Relaxed structures: Mo2SeTe3

The amount of As in strained Mo2SeTe3 was varied, by putting it in place of one Te atom (site 1 of 3) in cells of 24 and 12 atoms. In each cell the atoms and the lattice normal to the strained plane relaxed.

Mo2SeTe3 (P3m1), under +1.5% of biaxial strain in the (0001) plane, relaxed in rev-vdW-DF2 (VASP):
{"group": "P3m1", "cell": {"a": 3.528, "c": 13.691}, "sites": [["Mo", "1a", 0, 0, 0.7546], ["Mo", "1c", "2/3", "1/3", 0.2394], ["Se", "1a", 0, 0, 0.1234], ["Te", "1a", 0, 0, 0.3732], ["Te", "1c", "2/3", "1/3", 0.6219], ["Te", "1c", "2/3", "1/3", 0.8875]]}

As substituting for Te (site 1 of 3) in Mo2SeTe3 (P3m1), under +1.5% of biaxial strain in the (0001) plane, 8.33% As, relaxed in rev-vdW-DF2 (VASP):
{"group": "P3m1", "cell": {"a": 7.055, "c": 13.332}, "sites": [["As", "1a", 0, 0, 0.6306], ["Mo", "1a", 0, 0, 0.2412], ["Mo", "1c", "2/3", "1/3", 0.7489], ["Mo", "3d", 0.0005, 0.5003, 0.2428], ["Mo", "3d", 0.163, 0.3259, 0.749], ["Se", "1c", "2/3", "1/3", 0.1241], ["Se", "3d", 0.1672, 0.3343, 0.1236], ["Te", "1a", 0, 0, 0.8891], ["Te", "1c", "2/3", "1/3", 0.3794], ["Te", "3d", 0.0016, 0.5008, 0.6153], ["Te", "3d", 0.1653, 0.3306, 0.38], ["Te", "3d", 0.5002, 0.0005, 0.8849]]}
